Relaxed structures: SnSe2

A uniaxial stress strained SnSe2 along [1-100]. Positive strain is tensile. The atoms and the rest of the lattice relaxed, so that the only stress is the imposed one.

SnSe2 (P-3m1), relaxed in r2SCAN+D3(BJ)-ATM (our DFT code):
{"group": "P-3m1", "cell": {"a": 3.828, "c": 6.275}, "sites": [["Se", "2d", "1/3", "2/3", 0.2508], ["Sn", "1a", 0, 0, 0]]}

SnSe2 (P-3m1), relaxed in LDA (SIESTA):
{"group": "P-3m1", "cell": {"a": 3.849, "c": 5.838}, "sites": [["Se", "2d", "1/3", "2/3", 0.2724], ["Sn", "1a", 0, 0, 0]]}

SnSe2 (P-3m1), +0.75% uniaxial strain along [1-100], relaxed in r2SCAN+D3(BJ) (our DFT code):
{"group": "C2/m", "cell": {"a": 6.674, "b": 3.818, "c": 6.212, "beta": 90.05}, "sites": [["Se", "4i", 0.1667, 0.5, 0.7473], ["Sn", "2a", 0, 0, 0]]}

SnSe2 (P-3m1), +0.75% uniaxial strain along [1-100], relaxed in rVV10 (our DFT code):
{"group": "C2/m", "cell": {"a": 6.866, "b": 3.929, "c": 6.027, "beta": 90.05}, "sites": [["Se", "4i", 0.1667, 0.5, 0.7335], ["Sn", "2a", 0, 0, 0]]}

SnSe2 (P-3m1), +0.75% uniaxial strain along [1-100], relaxed in LDA (SIESTA):
{"group": "C2/m", "cell": {"a": 6.714, "b": 3.843, "c": 5.815, "beta": 90.13}, "sites": [["Se", "4i", 0.1666, 0.5, 0.7272], ["Sn", "2a", 0, 0, 0]]}

SnSe2 (P-3m1), +1.5% uniaxial strain along [1-100], relaxed in r2SCAN+D3(BJ) (our DFT code):
{"group": "C2/m", "cell": {"a": 6.724, "b": 3.812, "c": 6.195, "beta": 90.08}, "sites": [["Se", "4i", 0.1667, 0.5, 0.7472], ["Sn", "2a", 0, 0, 0]]}

SnSe2 (P-3m1), +1.5% uniaxial strain along [1-100], relaxed in rVV10 (our DFT code):
{"group": "C2/m", "cell": {"a": 6.917, "b": 3.924, "c": 6.002, "beta": 90.06}, "sites": [["Se", "4i", 0.1667, 0.5, 0.733], ["Sn", "2a", 0, 0, 0]]}

SnSe2 (P-3m1), +1.5% uniaxial strain along [1-100], relaxed in LDA (SIESTA):
{"group": "C2/m", "cell": {"a": 6.764, "b": 3.84, "c": 5.786, "beta": 90.24}, "sites": [["Se", "4i", 0.1666, 0.5, 0.7266], ["Sn", "2a", 0, 0, 0]]}

SnSe2 (P-3m1), +2.25% uniaxial strain along [1-100], relaxed in r2SCAN+D3(BJ) (our DFT code):
{"group": "C2/m", "cell": {"a": 6.774, "b": 3.807, "c": 6.177, "beta": 90.08}, "sites": [["Se", "4i", 0.1667, 0.5, 0.747], ["Sn", "2a", 0, 0, 0]]}

SnSe2 (P-3m1), +2.25% uniaxial strain along [1-100], relaxed in rVV10 (our DFT code):
{"group": "C2/m", "cell": {"a": 6.968, "b": 3.923, "c": 5.968, "beta": 90.07}, "sites": [["Se", "4i", 0.1668, 0.5, 0.7322], ["Sn", "2a", 0, 0, 0]]}

SnSe2 (P-3m1), +2.25% uniaxial strain along [1-100], relaxed in r2SCAN+D3(BJ)-ATM (our DFT code):
{"group": "C2/m", "cell": {"a": 6.78, "b": 3.811, "c": 6.225, "beta": 90.06}, "sites": [["Se", "4i", 0.1667, 0.5, 0.749], ["Sn", "2a", 0, 0, 0]]}

SnSe2 (P-3m1), +2.25% uniaxial strain along [1-100], relaxed in LDA (SIESTA) (doubtful: it relaxed to a cell whose proportions differ from the given one's by over 8%):
{"group": "C2/m", "cell": {"a": 6.814, "b": 3.845, "c": 5.731, "beta": 90.3}, "sites": [["Se", "4i", 0.1668, 0.5, 0.7249], ["Sn", "2a", 0, 0, 0]]}

SnSe2 (P-3m1), +2.25% uniaxial strain along [1-100], other dimensions held, relaxed in r2SCAN+D3(BJ) (our DFT code):
{"group": "C2/m", "cell": {"a": 6.774, "b": 3.825, "c": 6.228, "beta": 90.0}, "sites": [["Se", "4i", 0.1668, 0.5, 0.7493], ["Sn", "2a", 0, 0, 0]]}

SnSe2 (P-3m1), +2.25% uniaxial strain along [1-100], other dimensions held, relaxed in rVV10 (our DFT code):
{"group": "C2/m", "cell": {"a": 6.968, "b": 3.934, "c": 6.051, "beta": 90.0}, "sites": [["Se", "4i", 0.1669, 0.5, 0.7356], ["Sn", "2a", 0, 0, 0]]}

SnSe2 (P-3m1), +2.25% uniaxial strain along [1-100], other dimensions held, relaxed in LDA (SIESTA):
{"group": "C2/m", "cell": {"a": 6.814, "b": 3.848, "c": 5.839, "beta": 90.0}, "sites": [["Se", "4i", 0.1675, 0.5, 0.7296], ["Sn", "2a", 0, 0, 0]]}
